Ca3SiN3 (R-3)

This crystal was modelled from Ca3GeN3 (R-3) by replacing Ge by Si.

Method
r2SCAN: meta-GGA DFT (VASP), gave the structure
HSE06: hybrid DFT (VASP), at the r2SCAN geometry
PBEsol: plane-wave DFT (VASP), relaxed for itself

Computing times, on virtual CPUs of a shared Intel Xeon server
Method | k-points | One run
r2SCAN (VASP) | 4×4×4 | 5.1 min on 1 CPU
PBEsol (VASP) | 4×4×4 | 2.9 min on 1 CPU
HSE06 (VASP) | 3×3×3 | 2.3 min on 16 CPUs
DD-r2SCANH (VASP) | 3×3×3 | 2.7 min on 16 CPUs
One run is the wall time to compute the 14-atom cell from scratch, at fixed geometry with those k-points, plus any analysis of its bands, orbitals and charges, which differs between methods. One run of DD-r2SCANH (VASP) leaves out the run for its permittivity.

Properties
Property | r2SCAN | HSE06 | PBEsol
Band gap (eV) | 0.69 | 1.11 | 0.51
Formation energy (eV/atom) | −1.284 | n/a | −1.213
Volume per atom (Å³) | 15.43 | n/a | 15.15
Bulk modulus (GPa) | 92 | n/a | 90
Harmonic-mean electron mass (m_e) | 1.535 | n/a | 1.649
Harmonic-mean hole mass (m_e) | 1.00 | n/a | 1.04

In r2SCAN the gap is indirect; the valence edge is mainly N p; the conduction edge is mainly N p and Ca d. Local-orbital LDA in the program SIESTA disagrees on the formation energy, giving −1.638 eV/atom.

Stability
At 0 K, PBEsol finds no imaginary vibration at the zone centre.

Structure
The crystal is trigonal (R-3). Its primitive cell in extended XYZ format, in Å:
14
Lattice="4.5321 2.6166 3.0363 -4.5321 2.6166 3.0363 0 -5.2332 3.0363" pbc="T T T"
N -0.549 1.6 6.301
N 0.549 -1.6 2.808
N -1.111 -1.275 6.301
N 1.111 1.275 2.808
N 1.66 -0.325 6.301
N -1.66 0.325 2.808
Ca -0.818 -3.03 4.589
Ca 0.818 3.03 4.52
Ca 3.033 0.806 4.589
Ca -3.033 -0.806 4.52
Ca -2.215 2.224 4.589
Ca 2.215 -2.224 4.52
Si 0 0 3.347
Si 0 0 5.762